Relaxed structures: Ti2MoAl2

In Ti2MoAl2, every Al atom was replaced by Si, Ga or Ge. Each began in the structure of Ti2MoAl2, and the atoms and the lattice relaxed within its symmetry.

Ti2MoAl2 (C2/m), relaxed in PBEsol (our DFT code):
{"group": "C2/m", "cell": {"a": 12.879, "b": 4.397, "c": 2.814, "beta": 101.53}, "sites": [["Al", "4i", 0.1934, 0, 0.4971], ["Mo", "2a", 0, 0, 0], ["Ti", "4i", 0.1017, 0.5, 0.8458]]}

Ti2MoAl2 (C2/m), relaxed in AM05 (VASP):
{"group": "C2/m", "cell": {"a": 12.874, "b": 4.399, "c": 2.809, "beta": 101.57}, "sites": [["Al", "4i", 0.1935, 0, 0.4998], ["Mo", "2a", 0, 0, 0], ["Ti", "4i", 0.1017, 0.5, 0.8454]]}

Ti2MoAl2 (C2/m), relaxed in MS0 (VASP):
{"group": "C2/m", "cell": {"a": 12.919, "b": 4.442, "c": 2.836, "beta": 101.24}, "sites": [["Al", "4i", 0.1934, 0, 0.49], ["Mo", "2a", 0, 0, 0], ["Ti", "4i", 0.1023, 0.5, 0.8433]]}

Ti2MoAl2 (C2/m), relaxed in r2SCAN+SOC (our DFT code):
{"group": "C2/m", "cell": {"a": 12.919, "b": 4.427, "c": 2.834, "beta": 101.46}, "sites": [["Al", "4i", 0.1936, 0, 0.4927], ["Mo", "2a", 0, 0, 0], ["Ti", "4i", 0.1028, 0.5, 0.8463]]}

Ti2MoAl2 (C2/m), relaxed in HSEsol (our DFT code):
{"group": "C2/m", "cell": {"a": 12.769, "b": 4.4, "c": 2.813, "beta": 101.28}, "sites": [["Al", "4i", 0.1928, 0, 0.4937], ["Mo", "2a", 0, 0, 0], ["Ti", "4i", 0.1012, 0.5, 0.8437]]}

Ti2MoAl2 (C2/m), relaxed in HSE06 (our DFT code):
{"group": "C2/m", "cell": {"a": 12.829, "b": 4.44, "c": 2.832, "beta": 101.2}, "sites": [["Al", "4i", 0.1928, 0, 0.4917], ["Mo", "2a", 0, 0, 0], ["Ti", "4i", 0.1015, 0.5, 0.8433]]}

Ti2MoSi2 (C2/m), relaxed in PBEsol (our DFT code):
{"group": "C2/m", "cell": {"a": 12.341, "b": 4.378, "c": 2.717, "beta": 99.78}, "sites": [["Mo", "2a", 0, 0, 0], ["Si", "4i", 0.1952, 0, 0.923], ["Ti", "4i", 0.1153, 0.5, 0.3944]]}

Ti2MoSi2 (C2/m), relaxed in r2SCAN+SOC (our DFT code):
{"group": "C2/m", "cell": {"a": 12.341, "b": 4.424, "c": 2.74, "beta": 100.26}, "sites": [["Mo", "2a", 0, 0, 0], ["Si", "4i", 0.1948, 0, 0.9219], ["Ti", "4i", 0.1167, 0.5, 0.3958]]}

Ti2MoSi2 (C2/m), relaxed in HSEsol (our DFT code):
{"group": "C2/m", "cell": {"a": 12.22, "b": 4.491, "c": 2.663, "beta": 101.27}, "sites": [["Mo", "2a", 0, 0, 0], ["Si", "4i", 0.1945, 0, 0.9156], ["Ti", "4i", 0.1158, 0.5, 0.393]]}

Ti2MoSi2 (C2/m), relaxed in HSE06 (our DFT code):
{"group": "C2/m", "cell": {"a": 12.283, "b": 4.529, "c": 2.681, "beta": 101.05}, "sites": [["Mo", "2a", 0, 0, 0], ["Si", "4i", 0.1944, 0, 0.9172], ["Ti", "4i", 0.1162, 0.5, 0.3942]]}

Ti2MoGa2 (C2/m), relaxed in PBEsol (our DFT code):
{"group": "C2/m", "cell": {"a": 12.886, "b": 4.292, "c": 2.829, "beta": 102.25}, "sites": [["Ga", "4i", 0.1941, 0, 0.4768], ["Mo", "2a", 0, 0, 0], ["Ti", "4i", 0.1038, 0.5, 0.8418]]}

Ti2MoGa2 (C2/m), relaxed in AM05 (VASP):
{"group": "C2/m", "cell": {"a": 12.857, "b": 4.299, "c": 2.822, "beta": 102.16}, "sites": [["Ga", "4i", 0.1941, 0, 0.4794], ["Mo", "2a", 0, 0, 0], ["Ti", "4i", 0.1038, 0.5, 0.8416]]}

Ti2MoGa2 (C2/m), relaxed in MS0 (VASP):
{"group": "C2/m", "cell": {"a": 12.895, "b": 4.346, "c": 2.834, "beta": 102.16}, "sites": [["Ga", "4i", 0.1945, 0, 0.4815], ["Mo", "2a", 0, 0, 0], ["Ti", "4i", 0.1052, 0.5, 0.8409]]}

Ti2MoGa2 (C2/m), relaxed in r2SCAN+SOC (our DFT code):
{"group": "C2/m", "cell": {"a": 12.886, "b": 4.338, "c": 2.854, "beta": 101.93}, "sites": [["Ga", "4i", 0.194, 0, 0.4761], ["Mo", "2a", 0, 0, 0], ["Ti", "4i", 0.1042, 0.5, 0.841]]}

Ti2MoGa2 (C2/m), relaxed in HSEsol (our DFT code):
{"group": "C2/m", "cell": {"a": 12.587, "b": 4.366, "c": 2.817, "beta": 101.13}, "sites": [["Ga", "4i", 0.1936, 0, 0.486], ["Mo", "2a", 0, 0, 0], ["Ti", "4i", 0.1027, 0.5, 0.8381]]}

Ti2MoGa2 (C2/m), relaxed in HSE06 (our DFT code) (doubtful: it relaxed to a cell whose proportions differ from the given one's by over 8%):
{"group": "C2/m", "cell": {"a": 12.444, "b": 4.55, "c": 2.805, "beta": 100.16}, "sites": [["Ga", "4i", 0.1925, 0, 0.5019], ["Mo", "2a", 0, 0, 0], ["Ti", "4i", 0.1021, 0.5, 0.8311]]}

Ti2MoGe2 (C2/m), relaxed in PBEsol (our DFT code):
{"group": "C2/m", "cell": {"a": 12.578, "b": 4.385, "c": 2.87, "beta": 96.58}, "sites": [["Ge", "4i", 0.1893, 0, 0.8092], ["Mo", "2a", 0, 0, 0], ["Ti", "4i", 0.1055, 0.5, 0.3491]]}

Ti2MoGe2 (C2/m), relaxed in r2SCAN+SOC (our DFT code):
{"group": "C2/m", "cell": {"a": 12.622, "b": 4.378, "c": 2.956, "beta": 95.88}, "sites": [["Ge", "4i", 0.1856, 0, 0.7805], ["Mo", "2a", 0, 0, 0], ["Ti", "4i", 0.106, 0.5, 0.3379]]}

Ti2MoGe2 (C2/m), relaxed in HSEsol (our DFT code):
{"group": "C2/m", "cell": {"a": 12.452, "b": 4.36, "c": 2.911, "beta": 95.8}, "sites": [["Ge", "4i", 0.1854, 0, 0.7673], ["Mo", "2a", 0, 0, 0], ["Ti", "4i", 0.1049, 0.5, 0.332]]}

Ti2MoGe2 (C2/m), relaxed in HSE06 (our DFT code):
{"group": "C2/m", "cell": {"a": 12.518, "b": 4.41, "c": 2.937, "beta": 95.77}, "sites": [["Ge", "4i", 0.185, 0, 0.7622], ["Mo", "2a", 0, 0, 0], ["Ti", "4i", 0.1047, 0.5, 0.3303]]}

Ti2MoSi2 (C2/m), held on the lattice of Ti2MoAl2, relaxed in r2SCAN (our DFT code):
{"group": "C2/m", "cell": {"a": 12.92, "b": 4.427, "c": 2.835, "beta": 101.47}, "sites": [["Mo", "2a", 0, 0, 0], ["Si", "4i", 0.191, 0, 0.459], ["Ti", "4i", 0.1185, 0.5, 0.8558]]}

Ti2MoSi2 (C2/m), held on the lattice of Ti2MoAl2, relaxed in PBEsol (our DFT code):
{"group": "C2/m", "cell": {"a": 12.879, "b": 4.397, "c": 2.814, "beta": 101.53}, "sites": [["Mo", "2a", 0, 0, 0], ["Si", "4i", 0.1914, 0, 0.4608], ["Ti", "4i", 0.1169, 0.5, 0.855]]}

Ti2MoSi2 (C2/m), held on the lattice of Ti2MoAl2, relaxed in r2SCAN+SOC (our DFT code):
{"group": "C2/m", "cell": {"a": 12.918, "b": 4.427, "c": 2.834, "beta": 101.44}, "sites": [["Mo", "2a", 0, 0, 0], ["Si", "4i", 0.191, 0, 0.4588], ["Ti", "4i", 0.1184, 0.5, 0.8557]]}

Ti2MoSi2 (C2/m), held on the lattice of Ti2MoAl2, relaxed in HSEsol (our DFT code):
{"group": "C2/m", "cell": {"a": 12.768, "b": 4.401, "c": 2.813, "beta": 101.26}, "sites": [["Mo", "2a", 0, 0, 0], ["Si", "4i", 0.1903, 0, 0.4593], ["Ti", "4i", 0.1184, 0.5, 0.8559]]}

Ti2MoSi2 (C2/m), held on the lattice of Ti2MoAl2, relaxed in HSE06 (our DFT code):
{"group": "C2/m", "cell": {"a": 12.828, "b": 4.44, "c": 2.832, "beta": 101.2}, "sites": [["Mo", "2a", 0, 0, 0], ["Si", "4i", 0.1903, 0, 0.4573], ["Ti", "4i", 0.1186, 0.5, 0.8552]]}
